Crystal record: W2Mo5C7 (P-6m2)

The starting structure is that of MoC (P-6m2), with 2/7 of the Mo replaced by W in one ordered arrangement.

Our DFT code relaxed the cell in r2SCAN, with our DFT code's soft PAW datasets, plane waves to 500 eV, Gaussian smearing of 0.1 eV. A copy was also relaxed with PBEsol (our DFT code), the machine-learned potential SevenNet-l3i5 and the hybrid HSE06 (our DFT code).

Computing times, on virtual CPUs of a shared AMD EPYC server
Method | k-points | One run
r2SCAN (our DFT code) | 12×12×2 | 59 s on 1 CPU
r2SCAN (VASP) | 12×12×2 | not given
PBEsol (our DFT code) | 12×12×2 | 45 s on 1 CPU
MGGAC (VASP) | 12×12×2 | not given
r2SCAN+SOC (our DFT code) | 12×12×2 | 93 s on 2 CPUs
HSE06 (our DFT code) | 11×11×2 | 46 s on 6 CPUs
HSE12s (our DFT code) | 11×11×2 | 56 s on 6 CPUs
SevenNet-l3i5 | n/a | under 1 s on 1 CPU
One run is the wall time to compute the 14-atom cell from scratch, at fixed geometry with those k-points, plus any analysis of its bands, orbitals and charges, which differs between methods.

The formation energy's elemental references include diamond-cubic C. HSE06 tends to make a metal's bands too wide and its moments too large, so a GGA is often nearer to measurement. The density of states is a broadened average over interpolated bands, and can be 20% or more from the value at the Fermi level itself.

data_W2Mo5C7
_symmetry_space_group_name_H-M 'P-6m2'
_symmetry_Int_Tables_number 187
_cell_length_a 2.911
_cell_length_b 2.911
_cell_length_c 19.767
_cell_angle_alpha 90
_cell_angle_beta 90
_cell_angle_gamma 120
loop_
_atom_site_label
_atom_site_fract_x
_atom_site_fract_y
_atom_site_fract_z
C1 0 0 0.0713
C2 0 0 0.2141
C3 0 0 0.3571
C4 0 0 0.5
Mo1 0.6667 0.3333 0.1425
Mo2 0.6667 0.3333 0
Mo3 0.6667 0.3333 0.4287
W1 0.6667 0.3333 0.2856

Method | Formation energy (eV/atom) | Bulk modulus (GPa) | Density of states within 0.4 eV of E_F (states/eV per atom) | Shear modulus (GPa)
r2SCAN | −0.220 | n/a | 0.20 | n/a
PBEsol | −0.232 | 384 | 0.21 | 271
SevenNet-l3i5 | −0.199 | 382 | n/a | 164
HSE06 | −0.195 | 401 | 0.15 | 292

At 0 K, PBEsol finds no imaginary vibration at the zone centre.